Relaxed structures: HfZr2TiO8

In HfZr2TiO8, every Ti atom was replaced by Si, Ge or Sn. Each began in the structure of HfZr2TiO8, and the atoms and the lattice relaxed within its symmetry.

HfZr2SiO8 (P-4m2), unstable to distortion according to a learned potential, relaxed in PBE (VASP):
{"group": "P-4m2", "cell": {"a": 3.499, "c": 10.745}, "sites": [["Hf", "1c", 0.5, 0.5, 0.5], ["O", "2g", 0, 0.5, 0.0725], ["O", "2g", 0, 0.5, 0.3424], ["O", "2g", 0, 0.5, 0.5932], ["O", "2g", 0, 0.5, 0.844], ["Si", "1b", 0.5, 0.5, 0], ["Zr", "2e", 0, 0, 0.2478]]}

HfZr2GeO8 (P-4m2), unstable to distortion according to a learned potential, relaxed in PBE (VASP):
{"group": "P-4m2", "cell": {"a": 3.548, "c": 10.729}, "sites": [["Ge", "1b", 0.5, 0.5, 0], ["Hf", "1c", 0.5, 0.5, 0.5], ["O", "2g", 0, 0.5, 0.0817], ["O", "2g", 0, 0.5, 0.3437], ["O", "2g", 0, 0.5, 0.5922], ["O", "2g", 0, 0.5, 0.8413], ["Zr", "2e", 0, 0, 0.2501]]}

HfZr2SnO8 (P-4m2), unstable to distortion according to a learned potential, relaxed in PBE (VASP):
{"group": "P-4m2", "cell": {"a": 3.61, "c": 10.693}, "sites": [["Hf", "1c", 0.5, 0.5, 0.5], ["O", "2g", 0, 0.5, 0.0949], ["O", "2g", 0, 0.5, 0.3469], ["O", "2g", 0, 0.5, 0.5922], ["O", "2g", 0, 0.5, 0.8401], ["Sn", "1b", 0.5, 0.5, 0], ["Zr", "2e", 0, 0, 0.2532]]}

HfZr2SiO8 (P-4m2), held on the lattice of HfZr2TiO8, relaxed in PBE (VASP):
{"group": "P-4m2", "cell": {"a": 3.564, "c": 10.516}, "sites": [["Hf", "1c", 0.5, 0.5, 0.5], ["O", "2g", 0, 0.5, 0.0757], ["O", "2g", 0, 0.5, 0.3423], ["O", "2g", 0, 0.5, 0.5934], ["O", "2g", 0, 0.5, 0.8445], ["Si", "1b", 0.5, 0.5, 0], ["Zr", "2e", 0, 0, 0.2475]]}
